ScAuGa (P63/mmc)

The starting structure is a calculated one from the Alexandria database (agm002238875).

Method
The geometry is from r2SCAN (our DFT code, 500 eV cutoff) under symmetry constraints. Single-point runs followed with the hybrid HSE06 (our DFT code). Values from PBEsol (our DFT code) and the machine-learned potential PET-OMat-S follow a separate relaxation.

Computing times, on virtual CPUs of a shared Intel Xeon server
Method | k-points | One run
r2SCAN (our DFT code) | 10×10×6 | 43 s on 1 CPU
r2SCAN (GPAW) | 10×10×6 | not given
PBEsol (our DFT code) | 10×10×6 | 36 s on 1 CPU
mBEEF (VASP) | 10×10×6 | not given
r2SCAN+SOC (our DFT code) | 10×10×6 | 2.7 min on 1 CPU
HSE06 (our DFT code) | 10×10×6 | 1.8 min on 8 CPUs
PET-OMat-S | n/a | under 1 s on 1 CPU
One run is the wall time to compute the 6-atom cell from scratch, at fixed geometry with those k-points, plus any analysis of its bands, orbitals and charges, which differs between methods.

HSE06 tends to make a metal's bands too wide and its moments too large, so a GGA is often nearer to measurement. The density of states is a broadened average over interpolated bands, and can be 20% or more from the value at the Fermi level itself.

Structure
{"space_group": "P63/mmc (No. 194)", "abc_angstrom": [4.402, 4.402, 6.509], "angles": [90, 90, 120], "sites": [["Sc", "2a", 0, 0, 0], ["Ga", "2d", 0.6667, 0.3333, 0.25], ["Au", "2c", 0.3333, 0.6667, 0.25]]}

Stability
At 0 K, PBEsol finds it unstable, with imaginary vibration at the zone centre (down to 32i cm⁻¹).

Properties
Property | r2SCAN | HSE06 | PBEsol | PET-OMat-S
Formation energy (eV/atom) | −0.801 | n/a | −0.779 | −0.731
Volume per atom (Å³) | 18.20 | n/a | 17.71 | 18.50
Bulk modulus (GPa) | n/a | n/a | 110 | 100
Density of states at E_F (states/eV per atom) | 0.51 | 0.36 | 0.68 | n/a
Shear modulus (GPa) | n/a | n/a | 52 | 45
Debye temperature from elasticity (K) | n/a | n/a | 295 | 277
Highest phonon at Γ (cm⁻¹) | n/a | n/a | 266 | 256

It has no band gap in r2SCAN, and the states at the Fermi level are mainly Sc d. It has none in HSE06 either.

Experiment
A sample of this composition has been made, with a cell that fits Pnma (Heletta et al., 2019).